Relaxed structures: Ge3SiO8

Biaxial strain was applied to Ge3SiO8 in the (010) plane. Positive strain is tensile. Indices refer to the conventional cell of the ordered crystal (P2/m). On the tetragonal axes of the simpler crystal in which Si and Ge aren't told apart, (010) is of the type {001}. The atoms and the rest of the lattice relaxed, so that the only stress is the imposed one.

Ge3SiO8 (P2/m), relaxed in PBEsol (GPAW):
{"group": "P2/m", "cell": {"a": 4.374, "b": 2.844, "c": 8.771, "beta": 90.32}, "sites": [["Ge", "1h", 0.5, 0.5, 0.5], ["Ge", "2m", 0.0007, 0, 0.7571], ["O", "2m", 0.3041, 0, 0.5986], ["O", "2m", 0.3146, 0, 0.0912], ["O", "2n", 0.193, 0.5, 0.3423], ["O", "2n", 0.2057, 0.5, 0.8555], ["Si", "1e", 0.5, 0.5, 0]]}

Ge3SiO8 (P2/m), +0.8% biaxial strain in the (010) plane, relaxed in PBEsol (GPAW):
{"group": "P2/m", "cell": {"a": 4.409, "b": 2.831, "c": 8.841, "beta": 90.32}, "sites": [["Ge", "1h", 0.5, 0.5, 0.5], ["Ge", "2m", 0.0005, 0, 0.7573], ["O", "2m", 0.3046, 0, 0.5983], ["O", "2m", 0.3154, 0, 0.0908], ["O", "2n", 0.1925, 0.5, 0.3419], ["O", "2n", 0.2051, 0.5, 0.8553], ["Si", "1e", 0.5, 0.5, 0]]}

Ge3SiO8 (P2/m), +1.6% biaxial strain in the (010) plane, relaxed in PBEsol (GPAW):
{"group": "P2/m", "cell": {"a": 4.444, "b": 2.819, "c": 8.911, "beta": 90.32}, "sites": [["Ge", "1h", 0.5, 0.5, 0.5], ["Ge", "2m", 0.0004, 0, 0.7575], ["O", "2m", 0.3052, 0, 0.5981], ["O", "2m", 0.3162, 0, 0.0905], ["O", "2n", 0.1918, 0.5, 0.3414], ["O", "2n", 0.2044, 0.5, 0.8552], ["Si", "1e", 0.5, 0.5, 0]]}

Ge3SiO8 (P2/m), +2.4% biaxial strain in the (010) plane, relaxed in PBEsol (GPAW):
{"group": "P2/m", "cell": {"a": 4.479, "b": 2.807, "c": 8.981, "beta": 90.32}, "sites": [["Ge", "1h", 0.5, 0.5, 0.5], ["Ge", "2m", 0.0002, 0, 0.7577], ["O", "2m", 0.306, 0, 0.5977], ["O", "2m", 0.3172, 0, 0.0901], ["O", "2n", 0.1909, 0.5, 0.341], ["O", "2n", 0.2036, 0.5, 0.855], ["Si", "1e", 0.5, 0.5, 0]]}

Ge3SiO8 (P2/m), +2.4% biaxial strain in the (010) plane, other dimensions held, relaxed in PBEsol (GPAW):
{"group": "P2/m", "cell": {"a": 4.479, "b": 2.844, "c": 8.981, "beta": 90.32}, "sites": [["Ge", "1h", 0.5, 0.5, 0.5], ["Ge", "2m", 0.0005, 0, 0.7577], ["O", "2m", 0.3069, 0, 0.5976], ["O", "2m", 0.3169, 0, 0.09], ["O", "2n", 0.1898, 0.5, 0.3408], ["O", "2n", 0.2039, 0.5, 0.8549], ["Si", "1e", 0.5, 0.5, 0]]}
